Relaxed structures: MgZn2O3

The amount of Fe in MgZn2O3 was varied, by putting it in place of one Zn atom (site 4 of 4) in cells of 36 and 12 atoms. In each cell the atoms and the lattice relaxed.

Fe substituting for Zn (site 4 of 4) in MgZn2O3 (P3m1), 8.33% Fe, spin-polarized, relaxed in PBEsol (VASP):
{"group": "P31m", "cell": {"a": 5.639, "c": 15.552}, "sites": [["Fe", "1a", 0, 0, 0.6664], ["Mg", "1a", 0, 0, 0.3345], ["Mg", "2b", "1/3", "2/3", 0.3347], ["Mg", "3c", 0, 0.3334, 0.1684], ["O", "1a", 0, 0, 0.2073], ["O", "1a", 0, 0, 0.5395], ["O", "1a", 0, 0, 0.8727], ["O", "2b", "1/3", "2/3", 0.2075], ["O", "2b", "1/3", "2/3", 0.5386], ["O", "2b", "1/3", "2/3", 0.8724], ["O", "3c", 0, 0.3309, 0.7055], ["O", "3c", 0, 0.3331, 0.3713], ["O", "3c", 0, 0.3335, 0.0408], ["Zn", "1a", 0, 0, 0.0009], ["Zn", "2b", "1/3", "2/3", 0.0007], ["Zn", "2b", "1/3", "2/3", 0.6661], ["Zn", "3c", 0, 0.3334, 0.8346], ["Zn", "3c", 0, 0.3341, 0.4983]]}

Fe substituting for Zn (site 4 of 4) in MgZn2O3 (P3m1), 25% Fe, spin-polarized, relaxed in PBEsol (VASP):
12
Lattice="1.6186 0 2.8035 -3.2372 0 0 0 -15.7067 0" pbc="T T T"
Zn 0 -13.114 0
O 0 -11.114 0
Zn 0 -7.804 0
O 0 -5.836 0
Mg 0 -2.637 0
O 0 -0.658 0
O 0 -13.728 1.869
Fe 0 -10.426 1.869
O 0 -8.46 1.869
Mg 0 -5.239 1.869
O 0 -3.267 1.869
Zn 0 -0.01 1.869
